Monoclinic GaB5N3Sb3 from first principles

GaB5N3Sb3 was modelled from GaB5N3P3 (Cm; itself made from BN by substitution) by replacing P by Sb.

How was it computed?
We optimised the atoms and lattice with plane-wave r2SCAN in VASP, keeping the symmetry. For comparison we relaxed it with PBEsol (VASP).

Computing times, on virtual CPUs of a shared Intel Xeon server
Method | k-points | One run
r2SCAN (VASP) | 11×11×4 | 4.8 min on 6 CPUs
PBEsol (VASP) | 11×11×4 | 3.6 min on 4 CPUs
TM (VASP) | 11×11×4 | 3.1 min on 8 CPUs
HSE06 (VASP) | 12×12×4 | 5.6 h on 16 CPUs
One run is the wall time to compute the 12-atom cell from scratch, at fixed geometry with those k-points, plus any analysis of its bands, orbitals and charges, which differs between methods. HSE06 (VASP) takes its exact exchange from every second k-point along each axis.

An atom moved by 1.6 Å as the cell relaxed, so its bonds may not be those that it was built with. The cell's proportions changed by 65% as it relaxed. A machine-learned potential finds that this structure, once disturbed, distorts and gains at least 201 meV per atom. The density of states is a broadened average over interpolated bands, and can be 20% or more from the value at the Fermi level itself.

Where are the atoms?
data_GaB5N3Sb3
_symmetry_space_group_name_H-M 'Cm'
_symmetry_Int_Tables_number 8
_cell_length_a 12.65
_cell_length_b 2.695
_cell_length_c 11.102
_cell_angle_alpha 90
_cell_angle_beta 96.13
_cell_angle_gamma 90
loop_
_atom_site_label
_atom_site_fract_x
_atom_site_fract_y
_atom_site_fract_z
B1 0.2009 0 0.5734
B2 0.006 0 0.6021
B3 0.7746 0 0.409
B4 0.6171 0 0.7453
B5 0.2183 0 0.9121
N1 0.1212 0 0.6671
N2 0.7256 0 0.5232
N3 0.6851 0 0.8625
Sb1 0.42 0 0.7429
Sb2 0.9555 0 0.4008
Sb3 0.3408 0 0.0781
Ga1 0.685 0 0.2335

What is known of its stability?
At 0 K, the machine-learned potential PET-OMAD-S finds it unstable, with imaginary vibration at the zone centre (down to 52i cm⁻¹).

What does the calculation predict?
Property | Method and value
Formation energy (eV/atom) | r2SCAN gives −0.029, PBEsol gives −0.045
Volume per atom (Å³) | r2SCAN gives 15.68, PBEsol gives 14.76
Density of states within 0.4 eV of E_F (states/eV per atom) | r2SCAN gives 0.14, PBEsol gives 0.16

It has no band gap in r2SCAN, and the states at the Fermi level are mainly Sb p and B p. It has none in HSE06 either.